Relaxed structures: Fe4RhCo3

Biaxial strain was applied to Fe4RhCo3 in the (001) plane. Positive strain is tensile. The atoms and the rest of the lattice relaxed, so that the only stress is the imposed one.

Fe4RhCo3 (P4/mmm), -1.2% biaxial strain in the (001) plane, spin-polarized, relaxed in PBEsol:
{"group": "P4/mmm", "cell": {"a": 3.966, "c": 5.822}, "sites": [["Co", "1a", 0, 0, 0], ["Co", "1b", 0, 0, 0.5], ["Co", "1c", 0.5, 0.5, 0], ["Fe", "4i", 0, 0.5, 0.2392], ["Rh", "1d", 0.5, 0.5, 0.5]]}

Fe4RhCo3 (P4/mmm), -2.4% biaxial strain in the (001) plane, spin-polarized, relaxed in PBEsol:
{"group": "P4/mmm", "cell": {"a": 3.917, "c": 5.93}, "sites": [["Co", "1a", 0, 0, 0], ["Co", "1b", 0, 0, 0.5], ["Co", "1c", 0.5, 0.5, 0], ["Fe", "4i", 0, 0.5, 0.2388], ["Rh", "1d", 0.5, 0.5, 0.5]]}

Fe4RhCo3 (P4/mmm), -3.6% biaxial strain in the (001) plane, spin-polarized, relaxed in PBEsol:
{"group": "P4/mmm", "cell": {"a": 3.869, "c": 6.057}, "sites": [["Co", "1a", 0, 0, 0], ["Co", "1b", 0, 0, 0.5], ["Co", "1c", 0.5, 0.5, 0], ["Fe", "4i", 0, 0.5, 0.2385], ["Rh", "1d", 0.5, 0.5, 0.5]]}

Fe4RhCo3 (P4/mmm), -3.6% biaxial strain in the (001) plane, other dimensions held, spin-polarized, relaxed in PBEsol:
{"group": "P4/mmm", "cell": {"a": 3.869, "c": 5.729}, "sites": [["Co", "1a", 0, 0, 0], ["Co", "1b", 0, 0, 0.5], ["Co", "1c", 0.5, 0.5, 0], ["Fe", "4i", 0, 0.5, 0.2386], ["Rh", "1d", 0.5, 0.5, 0.5]]}
